Computed properties of Pt2PdSn (P4/mmm)

This crystal was built from Pt2PdAl (Fmmm) by replacing Al by Sn.

The DFT code relaxed the cell in r2SCAN, with the DFT code's soft PAW datasets, plane waves to 500 eV, Gaussian smearing of 0.1 eV. A copy was also relaxed with the hybrid HSE06 and PBEsol.

Computing times, on virtual CPUs of a shared AMD EPYC server
Method | k-points | One run
r2SCAN | 8×8×8 | 83 s on 1 CPU
PBEsol | 8×8×8 | 45 s on 1 CPU
r2SCAN+SOC | 8×8×8 | 69 s on 4 CPUs
HSE03 | 7×7×7 | 32 s on 8 CPUs
HSE06 | 7×7×7 | 48 s on 8 CPUs
PBEsol+DMFT (w2dynamics) | 8×8×8 | not given
One run is the wall time to compute the 8-atom cell from scratch, at fixed geometry with those k-points, plus any analysis of its bands, orbitals and charges, which differs between methods. DMFT's k-points and times are for primitive cells, which can have fewer atoms, and one run covers its bands and all the iterations of its loop.

The resistivity is only the part that phonons cause in a perfect, ordered crystal, by the Boltzmann equation with harmonic phonons and no thermal expansion. In tests, half of 74 compounds measured 1.1 to 2 times r2SCAN's value, or 1.2 to 2.1 times PBEsol's, in part from their defects. A quarter measured more, carbides often several times as much, and a few about a third less than was computed. Spin-orbit coupling is left out, and can matter with Pt: in tests with Ta, W, Re, Ir and Pt, leaving it out put the resistivity 4 to 36% low. The mean over directions is the inverse of the mean conductivity, and is near a polycrystal's value. HSE06 tends to make a metal's bands too wide and its moments too large, so a GGA is often nearer to measurement.

The crystal is tetragonal (P4/mmm). Its 8-atom cell in fractional coordinates:
a, b, c = 5.679, 5.676, 5.679 Å; α, β, γ = 60.01°, 59.97°, 60.02°
Sn 0.25 0.25 0.75
Sn 0.75 0.75 0.25
Pd 0.75 0.25 0.25
Pd 0.25 0.75 0.75
Pt 0.25 0.25 0.25
Pt 0.75 0.75 0.75
Pt 0.25 0.75 0.25
Pt 0.75 0.25 0.75

At 0 K, r2SCAN finds no imaginary vibration in a supercell of 108 atoms.

Property | r2SCAN | HSE06 | PBEsol
Formation energy (eV/atom) | −0.451 | −0.607 | −0.468
Volume per atom (Å³) | 16.18 | 16.06 | 15.92
Resistivity from phonons at 300 K (mean over directions), in μΩ cm | 34.3 | n/a | 30.3
Bulk modulus (GPa) | n/a | n/a | 214

It has no band gap in r2SCAN, and the states at the Fermi level are mainly Pt d and Pd d. It has none in HSE03 or HSE06 either. Dynamical mean-field theory (PBEsol+DMFT in w2dynamics; U = 5.1 eV and J = 0.7 eV on Pd d) describes the paramagnet at 600 K. Such results depend on U and J. The paramagnet is a Fermi liquid. It has a mass enhancement of 1.0 and no large unscreened d moment.